Relaxed structures: HgZnS2

The amount of Al in HgZnS2 was varied, by putting it in place of one Hg atom (site 2 of 3) in cells of 36 and 24 atoms. In each cell the atoms and the lattice relaxed.

HgZnS2 (Cm), relaxed in PBE (VASP):
{"group": "Cm", "cell": {"a": 13.404, "b": 4.015, "c": 11.518, "beta": 115.42}, "sites": [["Hg", "2a", 0.1627, 0.5, 0.3258], ["Hg", "2a", 0.1667, 0.5, 0.8429], ["Hg", "2a", 0.3351, 0, 0.6697], ["S", "2a", 0.1535, 0, 0.6942], ["S", "2a", 0.1699, 0, 0.189], ["S", "2a", 0.3419, 0.5, 0.5345], ["S", "2a", 0.3457, 0.5, 0.0577], ["S", "2a", 0.4922, 0, 0.3748], ["S", "2a", 0.4965, 0, 0.8946], ["Zn", "2a", 0.3385, 0, 0.1685], ["Zn", "2a", 0.4979, 0.5, 0.4921], ["Zn", "2a", 0.4994, 0.5, 0.0062]]}

HgZnS2 (Cm), relaxed in PBEsol (SIESTA):
{"group": "Cm", "cell": {"a": 13.222, "b": 3.957, "c": 11.382, "beta": 115.47}, "sites": [["Hg", "2a", 0.1617, 0.5, 0.3243], ["Hg", "2a", 0.1661, 0.5, 0.8428], ["Hg", "2a", 0.3359, 0, 0.6693], ["S", "2a", 0.1548, 0, 0.6958], ["S", "2a", 0.1701, 0, 0.1896], ["S", "2a", 0.3406, 0.5, 0.5337], ["S", "2a", 0.3448, 0.5, 0.057], ["S", "2a", 0.4932, 0, 0.3755], ["S", "2a", 0.4963, 0, 0.8938], ["Zn", "2a", 0.3392, 0, 0.169], ["Zn", "2a", 0.4983, 0.5, 0.4929], ["Zn", "2a", 0.4991, 0.5, 0.0062]]}

Al substituting for Hg (site 2 of 3) in HgZnS2 (Cm), 11.1% Al, relaxed in PBE (VASP):
36
Lattice="6.6955 -6.0115 -0.0176 -6.6955 -6.0115 0.0176 4.8967 0 -10.3697" pbc="T T T"
S 4.392 -10.045 -9.268
S 4.392 -1.978 -9.268
S 4.549 -6.012 -9.038
Hg 8.546 -8.004 -8.767
Hg 8.546 -4.019 -8.767
Hg 1.858 -6.012 -8.714
S 1.36 -8.036 -7.188
S 1.36 -3.987 -7.188
S 7.746 -6.012 -7.14
Hg -1.187 -8.003 -6.935
Al 5.466 -6.012 -6.904
Hg -1.187 -4.02 -6.935
S 4.815 -7.833 -5.675
S 4.815 -4.191 -5.675
S -2.042 -6.012 -5.562
Zn 2.486 -7.961 -5.134
Zn 9.048 -6.012 -5.122
Zn 2.486 -4.062 -5.134
S 1.997 -9.977 -3.914
S 1.929 -6.012 -3.897
S 1.997 -2.046 -3.914
Hg -0.519 -10.005 -3.358
Hg -0.618 -6.012 -3.414
Hg -0.519 -2.018 -3.358
S 5.344 -6.012 -2.007
S -1.333 -8.007 -1.927
S -1.333 -4.016 -1.927
Zn 3.004 -10.011 -1.752
Zn 2.983 -6.012 -1.768
Zn 3.004 -2.012 -1.752
S 2.324 -8.006 -0.624
S -4.333 -6.012 -0.597
S 2.324 -4.017 -0.624
Zn 6.733 -6.012 -0.101
Zn 0.041 -8.027 -0.004
Zn 0.041 -3.996 -0.004

Al substituting for Hg (site 2 of 3) in HgZnS2 (Cm), 11.1% Al, relaxed in PBEsol (SIESTA):
36
Lattice="6.6162 -5.9228 -0.0164 -6.6162 -5.9228 0.0164 4.8371 0 -10.2438" pbc="T T T"
S 4.328 -9.903 -9.139
S 4.328 -1.942 -9.139
S 4.471 -5.923 -8.943
Hg 8.441 -7.85 -8.667
Hg 8.441 -3.996 -8.667
Hg 1.855 -5.923 -8.611
S 1.36 -7.927 -7.121
S 7.684 -5.923 -7.06
S 1.36 -3.919 -7.121
Hg -1.146 -7.877 -6.861
Hg -1.146 -3.969 -6.861
Al 5.396 -5.923 -6.81
S 4.766 -7.758 -5.585
S 4.766 -4.087 -5.585
S -2 -5.923 -5.498
Zn 2.457 -7.849 -5.071
Zn 2.457 -3.997 -5.071
Zn 8.954 -5.923 -5.047
S 1.959 -9.829 -3.861
S 1.892 -5.923 -3.854
S 1.959 -2.017 -3.861
Hg -0.609 -5.923 -3.375
Hg -0.525 -9.85 -3.324
Hg -0.525 -1.996 -3.324
S 5.279 -5.923 -1.993
S -1.324 -7.886 -1.913
S -1.324 -3.959 -1.913
Zn 2.942 -5.923 -1.75
Zn 2.958 -9.863 -1.725
Zn 2.958 -1.983 -1.725
S 2.289 -7.886 -0.607
S -4.276 -5.923 -0.571
S 2.289 -3.959 -0.607
Zn 6.653 -5.923 -0.107
Zn 0.025 -7.911 -0.003
Zn 0.025 -3.935 -0.003

Al substituting for Hg (site 2 of 3) in HgZnS2 (Cm), 16.7% Al, relaxed in PBE (VASP):
24
Lattice="-6.6945 2.0007 0.0151 0.0006 8.0049 0.0016 -1.8031 -2.0035 -10.3245" pbc="T T T"
Zn -8.461 -0.002 -10.301
S -2.315 3.968 -9.236
S -2.181 0.007 -8.992
Hg -4.87 0.003 -8.669
Hg -4.859 4.004 -8.719
S -5.668 2.026 -7.084
S -5.326 5.989 -7.139
Al -1.255 0.005 -6.869
Hg -7.874 6.016 -6.915
S -1.986 1.83 -5.691
S -1.863 6.184 -5.622
Zn -4.319 1.953 -5.109
Zn -4.189 6.044 -5.097
S -4.651 3.999 -3.931
S -4.738 7.997 -3.853
Hg -7.2 3.974 -3.448
Hg -7.252 8.044 -3.252
S -1.321 3.945 -1.977
S -1.344 0.069 -1.899
Zn -3.677 3.981 -1.756
Zn -3.699 8.013 -1.715
S -4.364 2.014 -0.587
S -4.358 5.978 -0.631
Zn -6.641 5.984 -0.033

Al substituting for Hg (site 2 of 3) in HgZnS2 (Cm), 16.7% Al, relaxed in r2SCAN (VASP):
24
Lattice="-6.6337 1.9773 0.0214 -0.0008 7.9062 0.0054 -1.778 -1.9834 -10.2206" pbc="T T T"
Zn -8.371 0 -10.192
S -2.277 3.92 -9.138
S -2.127 0.005 -8.903
Hg -4.807 0.021 -8.601
Hg -4.805 3.94 -8.634
S -5.262 5.912 -7.069
S -5.617 2.003 -6.984
Al -1.239 0.002 -6.791
Hg -7.781 5.944 -6.825
S -1.98 1.805 -5.628
S -1.852 6.103 -5.548
Zn -4.28 1.911 -5.045
Zn -4.154 5.95 -5.044
S -4.6 3.94 -3.884
S -4.7 7.879 -3.81
Hg -7.122 3.931 -3.419
Hg -7.185 7.95 -3.194
S -1.34 0.079 -1.871
S -1.317 3.889 -1.944
Zn -3.644 3.936 -1.729
Zn -3.667 7.915 -1.702
S -4.34 1.987 -0.603
S -4.326 5.908 -0.629
Zn -6.584 5.92 -0.022

Al substituting for Hg (site 2 of 3) in HgZnS2 (Cm), 16.7% Al, relaxed in PBEsol (SIESTA):
24
Lattice="-6.6196 1.9739 0.0158 -0.0015 7.8904 0.0062 -1.7828 -1.9802 -10.1996" pbc="T T T"
Zn -8.377 -0.009 -10.169
S -2.303 3.893 -9.112
S -2.177 0.001 -8.892
Hg -4.788 0.032 -8.569
Hg -4.807 3.912 -8.611
S -5.244 5.9 -7.076
S -5.572 1.99 -7.006
Al -1.239 -0.004 -6.771
Hg -7.751 5.939 -6.849
S -1.959 1.844 -5.614
S -1.829 6.05 -5.517
Zn -4.263 1.915 -5.031
Zn -4.145 5.954 -5.034
S -4.616 3.94 -3.878
S -4.707 7.873 -3.793
Hg -7.127 3.914 -3.436
Hg -0.567 5.984 -3.208
S -1.309 3.882 -1.98
S -1.339 0.095 -1.875
Zn -3.642 3.921 -1.73
Zn -3.672 7.901 -1.679
S -4.32 1.987 -0.558
S -4.31 5.889 -0.609
Zn -6.58 5.889 -0.048
